Ti2Ir3Ni2Al3 (P4mm)

This crystal was modelled from Ti2Ru3Ni2Al3 (P4mm; itself made from RuAl by substitution) by replacing Ru by Ir.

The geometry is from r2SCAN (VASP, 450 eV cutoff) under symmetry constraints. Single-point runs followed with the hybrid HSE06 (VASP). Values from the machine-learned potential PET-OMat-S follow a separate relaxation.

Computing times, on virtual CPUs of a shared Intel Xeon server
Method | k-points | One run
r2SCAN (VASP) | 11×11×2 | not given
r2SCAN (GPAW) | 11×11×2 | 5.6 min on 8 CPUs
MN15-L (VASP) | 11×11×2 | not given
r2SCAN+rVV10 (VASP) | 11×11×2 | not given
HSE06 (VASP) | 10×10×2 | not given
PET-OMat-S | n/a | under 1 s on 1 CPU
PBEsol+DMFT (w2dynamics) | 12×12×2 | not given
One run is the wall time to compute the 10-atom cell from scratch, at fixed geometry with those k-points, plus any analysis of its bands, orbitals and charges, which differs between methods. HSE06 (VASP) takes its exact exchange from every second k-point along each axis. DMFT's k-points and times are for primitive cells, which can have fewer atoms, and one run covers its bands and all the iterations of its loop.

The properties listed below are for a state with no moment on Ni. HSE06 tends to make a metal's bands too wide and its moments too large, so a GGA is often nearer to measurement. The density of states is a broadened average over interpolated bands, and can be 20% or more from the value at the Fermi level itself.

Tetragonal, P4mm (No. 99), with a = 2.923 Å, c = 15.689 Å
Al 1a (0, 0, 0.2060), 1a (0, 0, 0.4039), 1a (0, 0, 0.5828)
Ti 1a (0, 0, 0.0134), 1a (0, 0, 0.7921)
Ni 1b (1/2, 1/2, 0.1175), 1b (1/2, 1/2, 0.4927)
Ir 1b (1/2, 1/2, 0.3064), 1b (1/2, 1/2, 0.6819), 1b (1/2, 1/2, 0.9032)

Formation energy (eV/atom): r2SCAN gives −0.856, PET-OMat-S gives −0.785
Volume per atom (Å³): r2SCAN gives 13.40, PET-OMat-S gives 13.65
Bulk modulus (GPa): PET-OMat-S gives 195
Density of states at E_F (states/eV per atom): r2SCAN gives 0.63, HSE06 gives 0.36

It has no band gap in r2SCAN, and the states at the Fermi level are mainly Ti d and Ni d. It has none in HSE06 either. Dynamical mean-field theory (PBEsol+DMFT in w2dynamics; U = 8.5 eV and J = 0.93 eV on Ni d; U = 3.7 eV and J = 0.57 eV on Ti d) describes the paramagnet at 600 K. Such results depend on U and J. The paramagnet is a Fermi liquid. It has a mass enhancement of 1.2 and no large unscreened d moment.

At 0 K, PET-OMat-S finds no imaginary vibration in a supercell of 40 atoms.